Relaxed structures: MnCuIn4

In MnCuIn4, a fraction x of the Cu atoms was replaced by Au. Every composition used one cell of 12 atoms with 2 of these sites, and the atoms and the lattice relaxed.

MnCuIn4 (I422), spin-polarized, not the ground state, relaxed in PBE (Quantum ESPRESSO):
{"group": "I422", "cell": {"a": 6.617, "c": 5.644}, "sites": [["Cu", "2a", 0, 0, 0], ["In", "8j", 0.1778, 0.3222, 0.25], ["Mn", "2b", 0, 0, 0.5]]}

MnCuIn4 (I422), spin-polarized, not the ground state, relaxed in PBEsol (SIESTA):
{"group": "I422", "cell": {"a": 6.587, "c": 5.425}, "sites": [["Cu", "2a", 0, 0, 0], ["In", "8j", 0.1695, 0.3305, 0.25], ["Mn", "2b", 0, 0, 0.5]]}

Mn2CuAuIn8 (P422), spin-polarized, not the ground state, relaxed in PBEsol (SIESTA):
{"group": "P422", "cell": {"a": 6.748, "c": 5.375}, "sites": [["Au", "1a", 0, 0, 0], ["Cu", "1d", 0.5, 0.5, 0.5], ["In", "8p", 0.1682, 0.3432, 0.2538], ["Mn", "1b", 0, 0, 0.5], ["Mn", "1c", 0.5, 0.5, 0]]}

MnAuIn4 (I422), spin-polarized, relaxed in PBE (Quantum ESPRESSO) (doubtful):
{"group": "I422", "cell": {"a": 6.916, "c": 5.555}, "sites": [["Au", "2a", 0, 0, 0], ["In", "8j", 0.1597, 0.3403, 0.25], ["Mn", "2b", 0, 0, 0.5]]}

MnAuIn4 (I422), spin-polarized, relaxed in PBEsol (SIESTA):
{"group": "I422", "cell": {"a": 6.85, "c": 5.404}, "sites": [["Au", "2a", 0, 0, 0], ["In", "8j", 0.1587, 0.3413, 0.25], ["Mn", "2b", 0, 0, 0.5]]}
